Relaxed structures from a DFT study of interstitial Co in AlF3 (R-3c)

They can include metastable forms and reference structures, such as a clean host or a free molecule. Learned potentials proposed many of the starting structures, and made any amorphous part.

A periodic cell (Al16CoF48, charge +3), relaxed in r2SCAN:
65
Lattice="-4.884 -8.4593 0 -9.768 0 0 -4.884 -2.8198 -8.323" pbc="T T T"
Al -9.682 -11.16 -8.275
Al -17.031 -7.182 -8.278
Al -12.207 -7.049 -8.261
Al -9.907 -2.807 -8.279
Al -7.326 -4.228 -8.211
F -6.774 -5.668 -7.395
F -8.847 -3.991 -7.394
F -6.355 -3.032 -7.393
F -14.193 -9.916 -7.279
F -9.263 -9.81 -7.268
F -16.067 -8.217 -7.273
F -11.184 -8.136 -7.27
F -13.654 -7.394 -7.264
F -8.736 -7.34 -7.286
F -11.781 -5.622 -7.267
F -13.696 -3.896 -7.278
F -11.285 -3.122 -7.271
Al -14.647 -8.465 -6.224
Al -9.762 -8.455 -6.223
Al -12.213 -4.228 -6.224
F -10.795 -9.57 -5.171
F -15.642 -9.535 -5.185
F -8.341 -8.775 -5.177
F -13.229 -8.742 -5.18
F -10.234 -7.086 -5.183
F -15.097 -7.007 -5.178
F -13.165 -5.32 -5.185
F -10.727 -4.567 -5.178
F -12.644 -2.836 -5.179
F -8.259 -5.423 -5.051
F -7.887 -2.823 -5.05
F -5.822 -4.443 -5.049
Al -17.092 -9.869 -4.19
Al -12.253 -9.752 -4.156
Al -14.525 -5.659 -4.157
Al -9.845 -5.737 -4.159
Co -7.324 -4.231 -4.087
F -6.466 -5.744 -3.166
F -9.064 -4.209 -3.171
F -6.436 -2.732 -3.17
F -11.721 -8.461 -3.081
F -6.908 -8.423 -3.127
F -13.672 -6.766 -3.084
F -11.233 -5.922 -3.088
F -11.163 -2.493 -3.126
F -3.9 -1.777 -3.13
F -8.829 -6.745 -2.989
F -4.391 -4.274 -2.989
F -8.755 -1.667 -2.992
Al -7.326 -7.064 -2.054
Al -12.207 -7.049 -2.063
Al -9.777 -2.808 -2.053
Al -4.865 -2.815 -2.053
F -5.812 -7.35 -1.128
F -10.774 -3.98 -1.122
F -5.379 -1.361 -1.129
F -13.185 -8.177 -1.038
F -10.738 -7.335 -1.044
F -7.731 -5.68 -1.002
F -12.695 -5.633 -1.046
F -5.861 -3.852 -0.997
F -8.377 -3.148 -1
F -8.138 -8.412 -0.946
F -3.293 -2.842 -0.938
F -10.543 -1.434 -0.937

A periodic cell (Al16CoF48, charge +3, atomic moments summing to 2 μB), relaxed in r2SCAN:
65
Lattice="-4.884 -8.4593 0 -9.768 0 0 -4.884 -2.8198 -8.323" pbc="T T T"
Al -9.678 -11.169 -8.257
Al -17.035 -7.181 -8.273
Al -12.212 -7.05 -8.272
Al -9.905 -2.809 -8.273
Al -7.324 -4.226 -8.224
F -6.787 -5.666 -7.392
F -8.843 -3.993 -7.397
F -6.354 -3.047 -7.379
F -14.191 -9.915 -7.275
F -9.268 -9.813 -7.255
F -16.079 -8.222 -7.268
F -11.182 -8.125 -7.274
F -13.664 -7.394 -7.284
F -8.743 -7.334 -7.285
F -11.782 -5.626 -7.274
F -13.697 -3.909 -7.264
F -11.283 -3.133 -7.266
Al -14.651 -8.46 -6.229
Al -9.765 -8.447 -6.222
Al -12.212 -4.242 -6.216
F -15.633 -9.539 -5.182
F -10.811 -9.546 -5.171
F -8.339 -8.775 -5.181
F -13.229 -8.669 -5.174
F -10.22 -7.073 -5.176
F -15.098 -7.014 -5.189
F -13.132 -5.35 -5.16
F -10.723 -4.57 -5.178
F -12.641 -2.843 -5.179
F -8.26 -5.404 -5.057
F -5.744 -4.471 -5.058
F -7.97 -2.719 -5.082
Al -17.09 -9.873 -4.196
Al -12.279 -9.706 -4.166
Co -7.324 -4.181 -4.155
Al -14.513 -5.687 -4.143
Al -9.86 -5.729 -4.13
F -6.401 -5.821 -3.152
F -9.13 -4.214 -3.163
F -6.44 -2.727 -3.222
F -11.713 -8.464 -3.062
F -6.905 -8.445 -3.122
F -13.663 -6.793 -3.069
F -11.246 -5.931 -3.075
F -11.179 -2.498 -3.123
F -3.907 -1.776 -3.141
F -8.81 -6.74 -3.001
F -4.378 -4.28 -2.982
F -8.764 -1.658 -2.99
Al -7.296 -7.063 -2.068
Al -9.791 -2.813 -2.056
Al -4.853 -2.817 -2.059
Al -12.208 -7.056 -2.04
F -5.804 -7.371 -1.108
F -10.786 -3.981 -1.113
F -5.375 -1.361 -1.135
F -13.178 -8.19 -1.016
F -10.734 -7.333 -1.033
F -7.718 -5.682 -1.012
F -12.703 -5.638 -1.034
F -5.875 -3.841 -1.019
F -8.381 -3.15 -1.014
F -8.129 -8.415 -0.945
F -3.296 -2.838 -0.944
F -10.545 -1.445 -0.934

A periodic cell (Al16CoF48, charge +3, atomic moments summing to 3.9 μB), relaxed in r2SCAN:
65
Lattice="-4.884 -8.4593 0 -9.768 0 0 -4.884 -2.8198 -8.323" pbc="T T T"
Al -9.682 -11.17 -8.258
Al -17.039 -7.178 -8.263
Al -12.208 -7.048 -8.278
Al -9.901 -2.802 -8.26
Al -7.324 -4.228 -8.247
F -6.791 -5.659 -7.391
F -8.83 -3.982 -7.39
F -6.354 -3.051 -7.387
F -14.181 -9.914 -7.261
F -9.271 -9.814 -7.254
F -16.069 -8.21 -7.258
F -11.181 -8.129 -7.283
F -13.652 -7.399 -7.278
F -8.746 -7.328 -7.272
F -11.788 -5.619 -7.283
F -13.702 -3.909 -7.259
F -11.279 -3.123 -7.253
Al -14.637 -8.46 -6.219
Al -9.77 -8.446 -6.219
Al -12.215 -4.24 -6.218
F -15.63 -9.538 -5.179
F -10.796 -9.549 -5.167
F -8.337 -8.765 -5.181
F -13.219 -8.681 -5.153
F -10.282 -7.103 -5.157
F -15.084 -7.011 -5.178
F -13.118 -5.357 -5.153
F -10.739 -4.575 -5.176
F -12.652 -2.839 -5.18
F -8.345 -5.471 -5.093
F -5.73 -4.49 -5.094
F -7.883 -2.716 -5.103
Co -7.32 -4.229 -4.251
Al -17.092 -9.868 -4.197
Al -12.246 -9.703 -4.134
Al -9.891 -5.752 -4.131
Al -14.487 -5.692 -4.13
F -6.406 -5.806 -3.18
F -9.147 -4.229 -3.187
F -6.417 -2.659 -3.187
F -6.898 -8.435 -3.129
F -11.262 -5.921 -3.056
F -11.182 -2.499 -3.129
F -3.898 -1.761 -3.134
F -11.704 -8.445 -3.044
F -13.664 -6.794 -3.048
F -8.821 -6.747 -2.995
F -4.389 -4.267 -2.995
F -8.765 -1.674 -3.007
Al -7.3 -7.063 -2.07
Al -9.791 -2.833 -2.072
Al -4.879 -2.793 -2.07
Al -12.208 -7.052 -2.017
F -5.801 -7.368 -1.116
F -10.796 -3.983 -1.114
F -5.37 -1.344 -1.117
F -13.175 -8.195 -1.008
F -10.732 -7.317 -1.012
F -7.713 -5.681 -1.02
F -12.714 -5.639 -1.014
F -5.87 -3.839 -1.02
F -8.387 -3.163 -1.022
F -8.126 -8.412 -0.948
F -3.303 -2.832 -0.945
F -10.545 -1.449 -0.944

A periodic cell (Al16CoF48, charge +1, atomic moments summing to 2 μB), relaxed in r2SCAN:
65
Lattice="-4.884 -8.4593 0 -9.768 0 0 -4.884 -2.8198 -8.323" pbc="T T T"
F -14.224 -9.892 -7.274
F -9.34 -9.881 -7.291
F -16.1 -8.148 -7.293
F -11.206 -8.14 -7.303
F -13.658 -7.401 -7.302
F -8.77 -7.383 -7.277
F -6.891 -5.661 -7.291
F -11.793 -5.646 -7.304
F -13.669 -3.911 -7.275
F -8.788 -3.92 -7.292
F -11.221 -3.157 -7.294
F -6.333 -3.145 -7.296
Al -14.671 -8.471 -6.263
Al -9.774 -8.48 -6.262
Al -12.214 -4.235 -6.264
Al -7.335 -4.241 -6.338
F -15.664 -9.536 -5.204
F -10.793 -9.547 -5.211
F -13.233 -8.762 -5.209
F -8.354 -8.809 -5.205
F -10.237 -7.087 -5.21
F -15.087 -7.05 -5.218
F -13.186 -5.335 -5.212
F -8.354 -5.331 -5.209
F -10.775 -4.585 -5.219
F -5.878 -4.581 -5.219
F -12.639 -2.841 -5.206
F -7.765 -2.807 -5.217
Al -12.23 -9.787 -4.177
Al -14.577 -5.69 -4.18
Al -9.853 -5.706 -4.177
Al -12.219 -1.423 -4.181
Co -7.335 -4.24 -3.606
F -6.918 -8.475 -3.127
F -11.772 -8.447 -3.112
F -13.646 -6.756 -3.113
F -8.771 -6.714 -3.129
F -11.247 -5.978 -3.118
F -6.295 -6.018 -3.116
F -9.396 -4.258 -3.112
F -4.482 -4.248 -3.133
F -11.211 -2.491 -3.127
F -6.321 -2.451 -3.112
F -8.762 -1.765 -3.134
F -3.882 -1.766 -3.129
Al -12.22 -7.06 -2.05
Al -7.346 -7.108 -2.057
Al -9.813 -2.8 -2.057
Al -4.848 -2.819 -2.057
F -7.75 -5.657 -1.062
F -5.903 -3.894 -1.064
F -8.354 -3.175 -1.063
F -13.212 -8.155 -1.037
F -8.349 -8.156 -1.032
F -10.776 -7.374 -1.038
F -5.892 -7.4 -1.048
F -12.669 -5.653 -1.037
F -10.79 -3.909 -1.041
F -3.441 -3.163 -1.03
F -10.215 -1.407 -1.032
F -5.32 -1.413 -1.047
Al -12.22 -4.26 0
Al -7.335 -4.242 -0.001
Al -9.762 -0.002 -0.002
Al -4.91 -0.003 -0.002

A periodic cell (Al16CoF48, charge -1, atomic moments summing to 1.9 μB), relaxed in r2SCAN:
65
Lattice="-4.884 -8.4593 0 -9.768 0 0 -4.884 -2.8198 -8.323" pbc="T T T"
Al -14.651 -11.268 -8.295
Al -12.218 -7.021 -8.302
F -9.344 -9.811 -7.356
F -11.758 -5.583 -7.354
F -6.816 -5.583 -7.387
F -14.219 -9.826 -7.272
F -16.055 -8.069 -7.295
F -11.185 -8.084 -7.293
F -8.729 -7.361 -7.319
F -8.733 -3.857 -7.293
F -13.579 -3.782 -7.292
F -13.639 -7.279 -7.201
F -11.146 -3.125 -7.223
F -6.286 -3.109 -7.235
Al -9.76 -8.454 -6.29
Al -7.299 -4.224 -6.282
Al -14.641 -8.417 -6.232
Al -12.129 -4.224 -6.222
F -8.319 -5.38 -5.452
F -8.309 -8.828 -5.311
F -10.24 -7.082 -5.298
F -13.204 -5.301 -5.299
F -15.648 -9.516 -5.22
F -10.762 -9.542 -5.224
F -13.194 -8.777 -5.218
F -15.072 -7.031 -5.162
F -10.766 -4.698 -5.193
F -5.877 -4.569 -5.197
F -12.574 -2.83 -5.163
F -7.732 -2.821 -5.178
Al -12.201 -9.834 -4.162
Al -7.339 -9.825 -4.184
Al -14.529 -5.599 -4.18
Al -9.625 -5.995 -4.022
F -9.433 -3.801 -3.342
F -6.905 -8.388 -3.221
F -13.464 -6.693 -3.238
F -4.303 -4.117 -3.202
F -11.741 -8.461 -3.108
F -9.321 -7.684 -3.135
Co -7.751 -4.961 -3.133
F -6.327 -2.499 -3.131
F -3.895 -1.708 -3.146
F -8.744 -1.555 -3.063
F -11.139 -5.946 -3.046
F -11.274 -2.313 -3.022
F -5.905 -5.84 -2.923
Al -7.707 -7.103 -2.247
Al -12.166 -7.038 -2.079
Al -4.859 -2.793 -2.099
Al -9.796 -2.692 -2.082
F -13.254 -8.071 -1.091
F -6.013 -7.445 -1.07
F -12.632 -5.616 -1.052
F -10.769 -3.882 -1.109
F -5.901 -3.878 -1.082
F -8.345 -3.142 -1.065
F -8.344 -8.18 -0.974
F -10.815 -7.378 -0.952
F -3.447 -3.124 -1.046
F -10.198 -1.402 -0.956
F -5.326 -1.406 -1.031
F -7.823 -5.659 -0.817
Al -4.921 -8.387 -0.04
Al -12.181 -4.2 -0.034

A periodic cell (Al16CoF48, charge -3, atomic moments summing to 1.8 μB), relaxed in r2SCAN:
65
Lattice="-4.884 -8.4593 0 -9.768 0 0 -4.884 -2.8198 -8.323" pbc="T T T"
F -12.281 -9.669 -7.664
F -16.09 -8.047 -7.367
F -13.685 -7.33 -7.36
F -8.677 -7.331 -7.377
F -11.891 -5.571 -7.422
F -6.837 -5.586 -7.406
F -11.331 -3.164 -7.445
F -14.529 -9.9 -7.315
F -9.41 -9.794 -7.339
F -11.062 -7.751 -7.28
F -8.82 -3.906 -7.251
F -13.674 -3.832 -7.285
F -6.294 -3.248 -7.346
Al -14.662 -8.411 -6.332
Al -9.746 -8.34 -6.3
Al -12.166 -4.224 -6.268
Al -7.321 -4.242 -6.261
F -8.289 -8.795 -5.369
F -15.637 -9.467 -5.267
F -10.803 -9.417 -5.278
F -13.219 -8.747 -5.338
F -15.05 -6.991 -5.296
F -8.085 -5.362 -5.251
F -13.184 -5.305 -5.255
F -10.774 -4.448 -5.35
F -5.752 -4.441 -5.334
F -7.714 -2.769 -5.272
F -12.625 -2.742 -5.308
F -10.006 -6.97 -5.212
Al -12.238 -9.808 -4.264
Al -17.065 -9.792 -4.215
Al -14.625 -5.574 -4.25
Al -9.426 -6.605 -3.515
F -6.209 -5.759 -3.259
F -8.841 -1.522 -3.253
F -6.901 -8.47 -3.228
F -11.984 -8.438 -3.171
F -9.66 -8.234 -3.175
F -13.649 -6.652 -3.165
F -4.351 -4.177 -3.199
F -9.182 -3.856 -3.236
F -11.214 -2.458 -3.19
F -6.321 -2.424 -3.218
F -3.819 -1.859 -3.25
F -11.176 -6.07 -3.141
Co -7.989 -5.203 -2.435
Al -4.843 -2.774 -2.188
Al -9.766 -2.651 -2.174
Al -12.25 -7.03 -2.122
F -10.857 -7.416 -1.058
F -5.798 -7.379 -1.123
Al -7.486 -6.781 -1.052
F -12.619 -5.576 -1.113
F -10.732 -3.823 -1.136
F -5.767 -3.778 -1.104
F -3.388 -3.071 -1.124
F -8.342 -2.789 -1.082
F -5.345 -1.42 -1.116
F -10.261 -1.316 -1.109
F -8.375 -8.33 -0.974
F -13.229 -8.078 -1.04
Al -7.368 -4.203 -0.201
Al -12.165 -4.15 -0.1
Al -4.895 -8.431 -0.011
Al -4.964 -0.068 -0.017

A periodic cell (Al16CoF48, charge -2, atomic moments summing to 1.1 μB), relaxed in r2SCAN:
65
Lattice="-4.884 -8.4593 0 -9.768 0 0 -4.884 -2.8198 -8.323" pbc="T T T"
Al -9.793 -2.916 -8.299
F -13.743 -7.395 -7.407
F -11.885 -5.642 -7.419
F -11.266 -3.189 -7.369
F -9.4 -9.777 -7.346
F -16.11 -8.111 -7.318
F -11.138 -7.921 -7.276
F -8.711 -7.317 -7.315
F -6.859 -5.601 -7.331
F -6.364 -3.112 -7.301
F -8.812 -3.973 -7.204
F -13.674 -3.788 -7.249
F -14.414 -10.009 -7.149
Al -14.658 -8.454 -6.299
Al -9.777 -8.361 -6.281
Al -12.127 -4.3 -6.304
Al -7.307 -4.225 -6.244
F -13.184 -8.767 -5.3
F -8.326 -8.803 -5.31
F -14.993 -6.999 -5.31
F -13.135 -5.322 -5.272
F -10.734 -4.629 -5.289
F -5.794 -4.504 -5.291
F -10.78 -9.475 -5.234
F -15.662 -9.415 -5.152
F -10.111 -6.992 -5.209
F -8.198 -5.34 -5.172
F -12.537 -2.803 -5.212
F -7.728 -2.798 -5.205
Al -14.511 -5.604 -4.26
Al -12.216 -9.812 -4.199
Al -7.358 -9.792 -4.171
Al -9.518 -5.898 -3.85
F -9.465 -3.858 -3.359
F -13.499 -6.685 -3.204
F -6.04 -5.945 -3.25
F -4.337 -4.158 -3.221
F -6.35 -2.485 -3.167
F -3.941 -1.722 -3.189
F -8.799 -1.539 -3.171
F -11.758 -8.441 -3.132
F -6.983 -8.374 -3.14
F -9.243 -7.538 -3.056
F -11.144 -5.912 -3.048
F -11.291 -2.326 -3.041
Co -7.701 -4.939 -2.675
Al -12.156 -7.033 -2.078
Al -4.876 -2.818 -2.126
Al -9.793 -2.675 -2.105
Al -7.623 -7.075 -1.891
F -5.866 -7.433 -1.161
F -12.623 -5.612 -1.056
F -5.812 -3.928 -1.128
F -10.774 -3.843 -1.09
F -3.424 -3.109 -1.084
F -8.374 -2.904 -1.087
F -5.388 -1.467 -1.058
F -8.342 -8.487 -0.985
F -13.199 -8.081 -1.043
F -10.766 -7.402 -0.992
F -10.256 -1.352 -1.008
Al -7.468 -4.56 -0.29
F -7.736 -6.435 -0.108
Al -4.91 -8.396 -0.018
Al -12.187 -4.185 -0.045

A periodic cell (Al16CoF48, atomic moments summing to 1.2 μB), relaxed in r2SCAN:
65
Lattice="-4.884 -8.4593 0 -9.768 0 0 -4.884 -2.8198 -8.323" pbc="T T T"
Al -12.21 -7.018 -8.3
Al -9.765 -2.815 -8.307
F -14.209 -9.841 -7.293
F -9.334 -9.818 -7.341
F -16.063 -8.084 -7.295
F -11.191 -8.106 -7.31
F -8.741 -7.354 -7.291
F -11.747 -5.594 -7.329
F -6.857 -5.596 -7.349
F -8.751 -3.875 -7.276
F -13.601 -3.817 -7.292
F -6.302 -3.1 -7.262
F -13.629 -7.326 -7.238
F -11.165 -3.121 -7.244
Al -9.766 -8.452 -6.278
Al -7.299 -4.213 -6.286
Al -14.642 -8.441 -6.248
Al -12.15 -4.212 -6.24
F -8.328 -8.811 -5.265
F -10.248 -7.064 -5.278
F -8.314 -5.356 -5.331
F -13.168 -5.309 -5.267
F -15.658 -9.522 -5.23
F -10.769 -9.538 -5.23
F -13.209 -8.792 -5.212
F -15.055 -7.037 -5.197
F -10.736 -4.641 -5.195
F -5.86 -4.577 -5.233
F -12.596 -2.833 -5.171
F -7.736 -2.833 -5.177
Al -12.198 -9.836 -4.168
Al -7.331 -9.836 -4.184
Al -14.543 -5.617 -4.21
Al -9.714 -5.816 -4.121
F -6.88 -8.41 -3.188
F -13.546 -6.682 -3.178
F -4.402 -4.174 -3.177
F -9.438 -4.025 -3.202
F -11.749 -8.438 -3.13
F -9.111 -7.32 -3.134
F -6.1 -5.961 -3.069
F -11.17 -5.932 -3.077
Co -7.689 -4.855 -3.132
F -6.305 -2.46 -3.131
F -11.225 -2.383 -3.084
F -8.741 -1.664 -3.084
F -3.874 -1.704 -3.126
Al -7.508 -7.093 -2.144
Al -12.179 -7.034 -2.078
Al -4.864 -2.794 -2.093
Al -9.803 -2.713 -2.054
F -13.246 -8.091 -1.084
F -5.979 -7.392 -1.071
F -10.779 -3.868 -1.072
F -5.914 -3.892 -1.09
F -3.454 -3.145 -1.05
F -8.325 -8.182 -0.993
F -10.792 -7.386 -0.997
F -12.631 -5.626 -1.039
F -8.36 -3.135 -1.031
F -10.221 -1.371 -0.992
F -5.322 -1.412 -1.025
F -7.804 -5.653 -0.929
Al -4.9 -8.397 -0.022
Al -12.199 -4.211 -0.016

A periodic cell (Al16CoF48, atomic moments summing to 2.6 μB), relaxed in r2SCAN:
65
Lattice="-4.884 -8.4593 0 -9.768 0 0 -4.884 -2.8198 -8.323" pbc="T T T"
Al -7.344 -7.05 -8.292
Al -9.766 -2.828 -8.297
Al -4.892 -2.842 -8.3
F -9.347 -9.894 -7.272
F -14.239 -9.844 -7.296
F -11.221 -8.158 -7.314
F -16.109 -8.125 -7.263
F -13.662 -7.376 -7.31
F -8.797 -7.409 -7.284
F -11.77 -5.651 -7.316
F -6.913 -5.637 -7.282
F -13.626 -3.923 -7.289
F -8.774 -3.914 -7.276
F -11.207 -3.156 -7.276
F -6.333 -3.161 -7.288
Al -12.195 -4.253 -6.251
Al -9.796 -8.487 -6.248
Al -14.662 -8.447 -6.247
Al -7.333 -4.228 -6.21
F -8.501 -5.604 -5.358
F -5.583 -4.594 -5.388
F -7.912 -2.531 -5.402
F -10.783 -9.558 -5.197
F -15.655 -9.538 -5.2
F -8.353 -8.805 -5.205
F -13.226 -8.634 -5.175
F -15.097 -7.053 -5.201
F -10.352 -7.149 -5.178
F -13.083 -5.401 -5.182
F -10.765 -4.579 -5.21
F -12.638 -2.848 -5.202
Al -12.259 -9.783 -4.193
Al -14.557 -5.667 -4.196
Al -9.849 -5.744 -4.191
Al -12.217 -1.424 -4.182
Co -7.351 -4.249 -3.76
F -6.909 -8.487 -3.122
F -11.796 -8.446 -3.1
F -8.794 -6.764 -3.105
F -13.646 -6.733 -3.088
F -6.263 -6.05 -3.107
F -11.246 -5.994 -3.107
F -9.455 -4.292 -3.083
F -4.443 -4.235 -3.122
F -11.224 -2.493 -3.119
F -6.314 -2.383 -3.084
F -3.874 -1.751 -3.124
F -8.792 -1.735 -3.119
Al -7.337 -7.104 -2.067
Al -9.811 -2.814 -2.066
Al -4.861 -2.812 -2.068
Al -12.221 -7.06 -2.038
F -7.752 -5.656 -1.067
F -5.9 -3.898 -1.063
F -8.347 -3.176 -1.069
F -8.335 -8.152 -1.022
F -13.225 -8.142 -1.019
F -10.775 -7.399 -1.027
F -5.898 -7.412 -1.032
F -12.641 -5.648 -1.011
F -10.793 -3.89 -1.012
F -3.453 -3.165 -1.029
F -10.208 -1.418 -1.028
F -5.301 -1.417 -1.021
Al -7.333 -4.243 -0.011

A periodic cell (Al16CoF48, charge +2, atomic moments summing to 2.9 μB), relaxed in r2SCAN:
65
Lattice="-4.884 -8.4593 0 -9.768 0 0 -4.884 -2.8198 -8.323" pbc="T T T"
Al -19.514 -11.256 -8.32
Al -14.685 -11.27 -8.321
Al -17.086 -7.081 -8.32
Al -12.21 -7.049 -8.299
F -14.207 -9.888 -7.271
F -9.316 -9.864 -7.297
F -16.092 -8.149 -7.3
F -11.191 -8.134 -7.315
F -13.654 -7.387 -7.306
F -8.756 -7.362 -7.274
F -6.858 -5.656 -7.279
F -11.779 -5.625 -7.314
F -13.67 -3.899 -7.27
F -8.796 -3.921 -7.281
F -11.22 -3.133 -7.294
F -6.329 -3.111 -7.281
Al -7.328 -4.23 -6.38
Al -14.672 -8.462 -6.271
Al -9.756 -8.475 -6.271
Al -12.203 -4.211 -6.271
F -15.655 -9.518 -5.203
F -10.794 -9.549 -5.217
F -13.231 -8.753 -5.219
F -8.352 -8.798 -5.199
F -10.227 -7.081 -5.222
F -15.085 -7.021 -5.224
F -13.177 -5.316 -5.225
F -10.751 -4.575 -5.224
F -12.627 -2.833 -5.199
F -8.288 -5.277 -5.131
F -5.942 -4.538 -5.127
F -7.749 -2.875 -5.126
Al -17.094 -9.869 -4.188
Al -12.226 -9.741 -4.188
Al -14.534 -5.69 -4.19
Al -9.872 -5.717 -4.19
Co -7.326 -4.231 -3.485
F -6.908 -8.451 -3.132
F -11.746 -8.44 -3.108
F -13.646 -6.756 -3.11
F -8.759 -6.681 -3.128
F -11.243 -5.953 -3.115
F -6.334 -5.935 -3.126
F -9.299 -4.233 -3.133
F -4.486 -4.243 -3.128
F -11.19 -2.481 -3.132
F -6.341 -2.519 -3.132
F -8.736 -1.763 -3.129
F -3.875 -1.757 -3.126
Al -7.353 -7.128 -2.037
Al -12.211 -7.049 -2.039
Al -9.824 -2.758 -2.036
Al -4.803 -2.803 -2.035
F -5.886 -7.375 -1.054
F -7.738 -5.617 -1.107
F -10.769 -3.905 -1.052
F -5.918 -3.889 -1.105
F -8.323 -3.179 -1.107
F -5.325 -1.407 -1.054
F -13.2 -8.153 -1.04
F -8.348 -8.162 -1.023
F -10.762 -7.355 -1.04
F -12.671 -5.64 -1.041
F -3.415 -3.145 -1.013
F -10.222 -1.385 -1.015

A periodic cell (Al16CoF48, charge +4, atomic moments summing to 1 μB), relaxed in r2SCAN:
65
Lattice="-4.884 -8.4593 0 -9.768 0 0 -4.884 -2.8198 -8.323" pbc="T T T"
Al -9.685 -11.151 -8.271
Al -17.023 -7.183 -8.273
Al -12.205 -7.05 -8.259
Al -9.915 -2.809 -8.272
Al -7.32 -4.23 -8.216
F -6.761 -5.664 -7.396
F -8.842 -3.993 -7.393
F -6.365 -3.025 -7.39
F -14.182 -9.928 -7.262
F -9.254 -9.81 -7.268
F -16.067 -8.22 -7.271
F -11.184 -8.141 -7.272
F -13.655 -7.391 -7.261
F -8.727 -7.325 -7.269
F -11.776 -5.619 -7.27
F -13.712 -3.897 -7.266
F -11.29 -3.115 -7.268
Al -14.654 -8.464 -6.231
Al -9.757 -8.46 -6.237
Al -12.212 -4.222 -6.238
F -10.81 -9.59 -5.173
F -15.636 -9.522 -5.174
F -8.354 -8.782 -5.169
F -13.233 -8.742 -5.179
F -10.238 -7.094 -5.189
F -15.102 -6.981 -5.165
F -13.158 -5.317 -5.19
F -10.706 -4.572 -5.176
F -12.629 -2.847 -5.17
F -8.248 -5.39 -5.095
F -5.855 -4.427 -5.079
F -7.92 -2.865 -5.045
Al -17.089 -9.869 -4.191
Al -12.24 -9.69 -4.136
Al -9.896 -5.768 -4.145
Al -14.474 -5.677 -4.138
Co -7.333 -4.237 -4.128
F -6.507 -5.673 -3.202
F -8.995 -4.234 -3.201
F -6.472 -2.79 -3.217
F -11.693 -8.444 -3.057
F -6.922 -8.409 -3.126
F -13.672 -6.79 -3.064
F -11.257 -5.912 -3.07
F -11.142 -2.492 -3.128
F -3.901 -1.793 -3.128
F -8.825 -6.73 -3.015
F -4.402 -4.282 -3.004
F -8.736 -1.682 -3.018
Al -7.361 -7.09 -2.02
Al -12.209 -7.047 -2.021
Al -9.781 -2.775 -2.021
Al -4.829 -2.83 -2.024
F -5.821 -7.34 -1.135
F -10.762 -3.981 -1.127
F -5.378 -1.371 -1.132
F -13.185 -8.194 -1.03
F -10.725 -7.324 -1.035
F -7.738 -5.677 -1.013
F -12.707 -5.627 -1.034
F -5.862 -3.859 -1.01
F -8.368 -3.145 -1.012
F -8.148 -8.424 -0.942
F -3.28 -2.845 -0.94
F -10.542 -1.421 -0.942

A periodic cell (Al16CoF48, charge +4, atomic moments summing to 3 μB), relaxed in r2SCAN:
65
Lattice="-4.884 -8.4593 0 -9.768 0 0 -4.884 -2.8198 -8.323" pbc="T T T"
Al -9.69 -11.154 -8.272
Al -17.028 -7.177 -8.264
Al -12.2 -7.049 -8.276
Al -9.91 -2.809 -8.259
Al -7.326 -4.234 -8.234
F -6.768 -5.658 -7.388
F -8.834 -3.989 -7.382
F -6.366 -3.03 -7.403
F -14.176 -9.927 -7.252
F -9.261 -9.811 -7.264
F -16.051 -8.205 -7.264
F -11.179 -8.141 -7.289
F -13.635 -7.399 -7.253
F -8.726 -7.324 -7.25
F -11.781 -5.614 -7.284
F -13.712 -3.898 -7.262
F -11.289 -3.103 -7.254
Al -14.635 -8.47 -6.219
Al -9.768 -8.458 -6.231
Al -12.213 -4.22 -6.238
F -10.803 -9.581 -5.171
F -15.646 -9.519 -5.177
F -13.223 -8.756 -5.155
F -8.358 -8.775 -5.166
F -10.302 -7.12 -5.171
F -15.079 -6.987 -5.164
F -13.139 -5.33 -5.188
F -10.724 -4.581 -5.176
F -12.643 -2.84 -5.171
F -8.32 -5.493 -5.119
F -5.803 -4.439 -5.12
F -7.828 -2.823 -5.101
Al -17.095 -9.867 -4.184
Co -7.334 -4.299 -4.214
Al -12.217 -9.701 -4.094
Al -9.923 -5.785 -4.145
Al -14.45 -5.688 -4.13
F -6.474 -5.693 -3.222
F -9.038 -4.229 -3.227
F -6.433 -2.681 -3.174
F -6.91 -8.408 -3.13
F -11.153 -2.493 -3.133
F -3.893 -1.769 -3.118
F -11.686 -8.423 -3.043
F -13.664 -6.788 -3.043
F -8.834 -6.743 -3.015
F -11.267 -5.898 -3.048
F -4.409 -4.265 -3.03
F -8.745 -1.681 -3.014
Al -4.872 -2.799 -2.05
Al -7.365 -7.099 -2.023
Al -12.203 -7.044 -2
Al -9.785 -2.789 -2.041
F -5.821 -7.34 -1.137
F -10.773 -3.976 -1.123
F -5.381 -1.355 -1.108
F -13.18 -8.194 -1.016
F -10.721 -7.31 -1.01
F -7.74 -5.682 -1.023
F -12.715 -5.629 -1.013
F -5.862 -3.859 -1.02
F -8.381 -3.16 -1.016
F -8.149 -8.42 -0.946
F -3.297 -2.839 -0.935
F -10.545 -1.429 -0.946
